Relaxed structures: MgFeF4

Films of MgFeF4 with (001) faces were cut to different thicknesses. Each has the bulk's composition, and bare surfaces. Indices refer to the conventional cell of the ordered crystal (C2/c). On the tetragonal axes of the simpler crystal in which Mg and Fe aren't told apart, (001) is of the type {110}. The in-plane lattice was held at the bulk's, and all atoms relaxed.

MgFeF4 (C2/c), spin-polarized, relaxed in HSE06:
{"group": "C2/c", "cell": {"a": 6.884, "b": 10.993, "c": 4.925, "beta": 132.96}, "sites": [["F", "8f", 0.1875, 0.2005, 0.6872], ["F", "8f", 0.2328, 0.045, 0.2867], ["Fe", "4e", 0, 0.3442, 0.25], ["Mg", "4e", 0, 0.0853, 0.75]]}

The (001) surface of MgFeF4 (C2/c), 3.6 Å film, spin-polarized, relaxed in r2SCAN:
12
Lattice="6.4159 -0.0181 0 -2.743 5.8 0 0 0 15.1783" pbc="T T F"
F 2.114 2.941 6.354
F 4.763 2.125 6.643
F 0.4 4.846 6.798
F 0.455 0.946 7.044
Fe 4.799 0.254 7.163
Mg 0.398 2.907 7.285
Mg 3.25 2.835 7.894
Fe -1.152 5.488 8.015
F 3.193 4.796 8.134
F 3.248 0.896 8.38
F -1.115 3.617 8.536
F 1.534 2.801 8.824

The (001) surface of MgFeF4 (C2/c), 3.6 Å film, spin-polarized, relaxed in PBEsol:
12
Lattice="6.4424 0.0002 0 -2.7377 5.8317 0 0 0 15.1783" pbc="T T F"
F 2.117 2.93 6.34
F 4.774 2.117 6.671
F 0.437 4.895 6.781
F 0.465 0.959 7.069
Fe 4.805 0.266 7.214
Mg 0.424 2.935 7.297
Mg 3.255 2.856 7.882
Fe -1.126 5.526 7.964
F 3.214 4.832 8.11
F 3.242 0.897 8.397
F -1.095 3.675 8.507
F 1.562 2.862 8.839

The (001) surface of MgFeF4 (C2/c), 5.3 Å film, spin-polarized, relaxed in r2SCAN:
18
Lattice="6.4159 -0.0181 0 -2.743 5.8 0 0 0 16.9604" pbc="T T F"
F 5.311 2.116 6.069
F 2.473 2.926 6.589
Mg 0.586 2.802 6.817
Fe 4.838 0.476 6.913
F 0.408 4.834 6.9
F 0.652 0.734 7.096
F 2.617 4.985 8.257
F 3.526 1.142 8.423
Mg 3.097 3.07 8.48
F -1.392 3.519 8.537
Fe -0.894 5.605 8.48
F 1.159 2.69 8.703
F 0.499 0.493 9.864
Fe -0.231 2.613 10.048
F 0.357 4.753 10.06
Mg 2.272 5.456 10.144
F 2.962 3.696 10.372
F 4.901 1.47 10.891

The (001) surface of MgFeF4 (C2/c), 5.3 Å film, spin-polarized, relaxed in PBEsol:
18
Lattice="6.4424 0.0002 0 -2.7377 5.8317 0 0 0 16.9604" pbc="T T F"
F 5.332 2.072 6.087
F 2.47 2.931 6.601
Mg 0.582 2.769 6.847
Fe 4.764 0.473 6.909
F 0.408 4.85 6.905
F 0.728 0.731 7.117
F 2.634 5.035 8.22
F 3.513 1.152 8.449
Mg 3.107 3.107 8.48
F -1.393 3.57 8.512
Fe -0.878 5.638 8.48
F 1.161 2.715 8.74
F 0.542 0.437 9.844
Fe -0.247 2.726 10.051
F 0.382 4.809 10.055
Mg 2.34 5.536 10.113
F 2.996 3.758 10.359
F 4.989 1.532 10.873

The (001) surface of MgFeF4 (C2/c), 7.1 Å film, spin-polarized, relaxed in r2SCAN:
24
Lattice="6.4159 -0.0181 0 -2.743 5.8 0 0 0 18.7425" pbc="T T F"
F 5.012 2.054 5.894
F 1.964 3.149 6.53
F 0.207 5.016 6.757
Fe 4.655 0.506 6.943
Mg 0.076 2.945 6.912
F 0.301 0.918 7.18
F -1.627 3.655 7.975
F 3.191 1.31 8.205
Mg 2.86 3.211 8.23
Fe -1.037 5.664 8.155
F 2.385 5.132 8.49
F 0.865 2.898 8.807
F -1.81 5.733 9.936
F 3.086 3.481 10.253
F 5.024 1.503 10.538
Mg 2.611 5.402 10.513
Fe 0.092 2.967 10.588
F 0.682 4.976 10.767
F 1.497 1.913 11.562
Fe 3.559 2.307 11.799
Mg -1.02 5.686 11.831
F -1.152 3.616 11.986
F 3.507 5.464 12.213
F 3.202 0.759 12.849

The (001) surface of MgFeF4 (C2/c), 7.1 Å film, spin-polarized, relaxed in PBEsol:
24
Lattice="6.4424 0.0002 0 -2.7377 5.8317 0 0 0 18.7425" pbc="T T F"
F 5.013 2.021 5.886
F 1.91 3.131 6.529
F 0.205 5.058 6.753
Mg 0.024 2.956 6.923
Fe 4.635 0.53 6.984
F 0.261 0.931 7.241
F -1.686 3.707 7.88
Fe -1.052 5.699 8.11
F 3.165 1.319 8.221
Mg 2.838 3.241 8.212
F 2.382 5.174 8.502
F 0.823 2.965 8.828
F -1.747 5.723 9.915
F 3.137 3.514 10.24
F 5.091 1.536 10.522
Mg 2.68 5.446 10.53
Fe 0.129 2.989 10.632
F 0.762 4.98 10.862
F 1.553 1.924 11.501
Fe 3.621 2.325 11.759
Mg -0.947 5.732 11.82
F -1.129 3.629 11.989
F 3.608 5.556 12.213
F 3.243 0.835 12.856

The (001) surface of MgFeF4 (C2/c), 7.1 Å film, spin-polarized, relaxed in HSE06:
24
Lattice="6.4857 -0.0438 0 -2.7959 5.8522 0 0 0 18.7425" pbc="T T F"
F 5.066 2.04 5.874
F 1.923 3.192 6.526
F 0.174 5.063 6.731
Fe 4.665 0.489 6.93
Mg 0.034 2.979 6.905
F 0.26 0.957 7.196
F -1.713 3.725 7.906
Fe -1.119 5.728 8.098
F 3.184 1.33 8.164
Mg 2.845 3.238 8.216
F 2.381 5.169 8.498
F 0.82 2.953 8.808
F -1.809 5.743 9.934
F 3.115 3.484 10.244
Mg 2.651 5.415 10.527
F 5.108 1.471 10.578
Fe 0.13 2.968 10.644
F 0.723 4.971 10.836
F 1.547 1.887 11.546
Fe 3.628 2.311 11.813
Mg -1.023 5.717 11.838
F -1.163 3.634 12.011
F 3.573 5.461 12.217
F 3.226 0.76 12.869
